Ni3InBi (P-6m2)

The starting structure is that of Ni3InSb (P-6m2), with Sb replaced by Bi.

GPAW relaxed the cell in PBE, with GPAW's PBE PAW data sets, plane waves to 600 eV, Gaussian smearing of 0.1 eV. A copy was also relaxed with the machine-learned potential MACE-MPA-0.

Computing times, on virtual CPUs of a shared server
Method | k-points | One run
PBE (GPAW) | 9×9×7 | 1.9 min on 2 CPUs
r2SCAN+rVV10 (VASP) | 9×9×7 | not given
MACE-MPA-0 | n/a | under 1 s on 1 CPU
One run is the wall time to compute the 5-atom cell from scratch, at fixed geometry with those k-points, plus any analysis of its bands, orbitals and charges, which differs between methods.

The density of states is a broadened average over interpolated bands, and can be 20% or more from the value at the Fermi level itself. The properties listed below are for a state with no moment on Ni.

The crystal is hexagonal, P-6m2 (No. 187), with a = 4.310 Å, c = 5.200 Å. Its sites are Ni 2g (0, 0, 0.247), 1f (2/3, 1/3, 1/2); In 1e (2/3, 1/3, 0); Bi 1d (1/3, 2/3, 1/2).

Property | PBE | MACE-MPA-0
Formation energy (eV/atom) | 0.059 | 0.065
Volume per atom (Å³) | 16.73 | 16.85
Bulk modulus (GPa) | n/a | 99
Density of states at E_F (states/eV per atom) | 0.66 | n/a
Highest phonon at Γ (cm⁻¹) | n/a | 217

It has no band gap in PBE, and the states at the Fermi level are mainly Ni d.

At 0 K, local-orbital LDA in the program SIESTA finds no imaginary vibration at the zone centre. In PBE it is unstable against its elements.